Crystal record: MnFeCo2Pd4 (Pmm2)

MnFeCo2Pd4 was modelled from MnFeCo2Ni4 (Pmm2; itself made from Ni3Fe by substitution) by replacing Ni by Pd.

How was it computed?
The DFT code relaxed the cell in PBE, with the DFT code's soft PAW datasets, plane waves to 420 eV, Gaussian smearing of 0.1 eV. A copy was also relaxed with the machine-learned potential PET-OMat-S.

Computing times, on virtual CPUs of a shared Intel Xeon (Granite Rapids) server
Method | k-points | One run
PBE | 10×7×7 | 2 min on 16 CPUs
PET-OMat-S | n/a | under 1 s on 1 CPU
One run is the wall time to compute the 8-atom cell from scratch, at fixed geometry with those k-points, plus any analysis of its bands, orbitals and charges, which differs between methods.

The density of states is a broadened average over interpolated bands, and can be 20% or more from the value at the Fermi level itself. The formation energy's elemental references include antiferromagnetic fcc Mn. Bulk MnFeCo2Pd4 was computed with parallel spins. At its relaxed geometry under PBE, the lower of two antiparallel starts ends about 20 meV per magnetic atom higher, and no other order was tried.

Where are the atoms?
data_MnFeCo2Pd4
_symmetry_space_group_name_H-M 'Pmm2'
_symmetry_Int_Tables_number 25
_cell_length_a 3.785
_cell_length_b 5.381
_cell_length_c 5.422
_cell_angle_alpha 90
_cell_angle_beta 90
_cell_angle_gamma 90
loop_
_atom_site_label
_atom_site_fract_x
_atom_site_fract_y
_atom_site_fract_z
Mn1 0 0.5 0.4973
Fe1 0 0 0.0135
Co1 0.5 0.2356 0.2396
Pd1 0.5 0.2492 0.751
Pd2 0 0 0.4857
Pd3 0 0.5 0.0222

What does the calculation predict?
Property | PBE | PET-OMat-S
Formation energy (eV/atom) | −0.052 | −0.071
Spin moment per atom (μB) | 1.43 | n/a
Volume per atom (Å³) | 13.81 | 13.79
Bulk modulus (GPa) | n/a | 143
Density of states at E_F (states/eV per atom) | 0.83 | n/a

It has no band gap in PBE, and the states at the Fermi level are mainly Co d and Pd d.

What is known of its stability?
At 0 K, PET-OMat-S finds no imaginary vibration in a supercell of 64 atoms.